Relaxed structures: BaCaMg4Sb4

In BaCaMg4Sb4, every Sb atom was replaced by P, As or Bi. Each began in the structure of BaCaMg4Sb4, and the atoms and the lattice relaxed within its symmetry.

BaCaMg4Sb4 (Cmme), unstable to distortion according to a learned potential, relaxed in HSE06 (VASP):
{"group": "Cmme", "cell": {"a": 6.35, "b": 14.605, "c": 12.677}, "sites": [["Ba", "4g", 0, 0.25, 0.3704], ["Ca", "4g", 0, 0.25, 0.8863], ["Mg", "4a", 0.25, 0, 0], ["Mg", "4b", 0.25, 0, 0.5], ["Mg", "8l", 0.25, 0, 0.2467], ["Sb", "8m", 0, 0.1205, 0.6292], ["Sb", "8m", 0, 0.1247, 0.1203]]}

BaCaMg4Sb4 (Cmme), unstable to distortion according to a learned potential, relaxed in PBEsol (VASP):
{"group": "Cmme", "cell": {"a": 6.308, "b": 14.422, "c": 12.58}, "sites": [["Ba", "4g", 0, 0.25, 0.371], ["Ca", "4g", 0, 0.25, 0.8839], ["Mg", "4a", 0.25, 0, 0], ["Mg", "4b", 0.25, 0, 0.5], ["Mg", "8l", 0.25, 0, 0.2465], ["Sb", "8m", 0, 0.124, 0.6292], ["Sb", "8m", 0, 0.1281, 0.1203]]}

BaCaMg4Sb4 (Cmme), unstable to distortion according to a learned potential, relaxed in r2SCAN (VASP):
{"group": "Cmme", "cell": {"a": 6.366, "b": 14.665, "c": 12.702}, "sites": [["Ba", "4g", 0, 0.25, 0.3703], ["Ca", "4g", 0, 0.25, 0.8876], ["Mg", "4a", 0.25, 0, 0], ["Mg", "4b", 0.25, 0, 0.5], ["Mg", "8l", 0.25, 0, 0.2467], ["Sb", "8m", 0, 0.1195, 0.6292], ["Sb", "8m", 0, 0.1238, 0.1202]]}

BaCaMg4P4 (Cmme), unstable to distortion according to a learned potential, relaxed in PBEsol (VASP):
{"group": "Cmme", "cell": {"a": 5.861, "b": 12.924, "c": 11.708}, "sites": [["Ba", "4g", 0, 0.25, 0.3693], ["Ca", "4g", 0, 0.25, 0.8898], ["Mg", "4a", 0.25, 0, 0], ["Mg", "4b", 0.25, 0, 0.5], ["Mg", "8l", 0.25, 0, 0.247], ["P", "8m", 0, 0.1157, 0.6287], ["P", "8m", 0, 0.1206, 0.1202]]}

BaCaMg4As4 (Cmme), unstable to distortion according to a learned potential, relaxed in PBEsol (VASP):
{"group": "Cmme", "cell": {"a": 5.996, "b": 13.336, "c": 11.976}, "sites": [["As", "8m", 0, 0.1193, 0.6289], ["As", "8m", 0, 0.1238, 0.1203], ["Ba", "4g", 0, 0.25, 0.3699], ["Ca", "4g", 0, 0.25, 0.8877], ["Mg", "4a", 0.25, 0, 0], ["Mg", "4b", 0.25, 0, 0.5], ["Mg", "8l", 0.25, 0, 0.247]]}

BaCaMg4Bi4 (Cmme), relaxed in PBEsol (VASP):
{"group": "Cmme", "cell": {"a": 6.419, "b": 14.727, "c": 12.793}, "sites": [["Ba", "4g", 0, 0.25, 0.3715], ["Bi", "8m", 0, 0.1269, 0.6295], ["Bi", "8m", 0, 0.1308, 0.1201], ["Ca", "4g", 0, 0.25, 0.8819], ["Mg", "4a", 0.25, 0, 0], ["Mg", "4b", 0.25, 0, 0.5], ["Mg", "8l", 0.25, 0, 0.2465]]}

BaCaMg4Bi4 (Cmme), held on the lattice of BaCaMg4Sb4, relaxed in HSE06 (VASP):
{"group": "Cmme", "cell": {"a": 6.35, "b": 14.607, "c": 12.674}, "sites": [["Ba", "4g", 0, 0.25, 0.3719], ["Bi", "8m", 0, 0.1251, 0.6295], ["Bi", "8m", 0, 0.1293, 0.1202], ["Ca", "4g", 0, 0.25, 0.8809], ["Mg", "4a", 0.25, 0, 0], ["Mg", "4b", 0.25, 0, 0.5], ["Mg", "8l", 0.25, 0, 0.246]]}

BaCaMg4Bi4 (Cmme), held on the lattice of BaCaMg4Sb4, relaxed in PBEsol (VASP):
{"group": "Cmme", "cell": {"a": 6.309, "b": 14.421, "c": 12.583}, "sites": [["Ba", "4g", 0, 0.25, 0.3724], ["Bi", "8m", 0, 0.1285, 0.6296], ["Bi", "8m", 0, 0.1324, 0.12], ["Ca", "4g", 0, 0.25, 0.8794], ["Mg", "4a", 0.25, 0, 0], ["Mg", "4b", 0.25, 0, 0.5], ["Mg", "8l", 0.25, 0, 0.2463]]}

BaCaMg4Bi4 (Cmme), held on the lattice of BaCaMg4Sb4, relaxed in r2SCAN (VASP):
{"group": "Cmme", "cell": {"a": 6.367, "b": 14.666, "c": 12.702}, "sites": [["Ba", "4g", 0, 0.25, 0.3718], ["Bi", "8m", 0, 0.1242, 0.6296], ["Bi", "8m", 0, 0.1284, 0.1201], ["Ca", "4g", 0, 0.25, 0.8817], ["Mg", "4a", 0.25, 0, 0], ["Mg", "4b", 0.25, 0, 0.5], ["Mg", "8l", 0.25, 0, 0.2461]]}
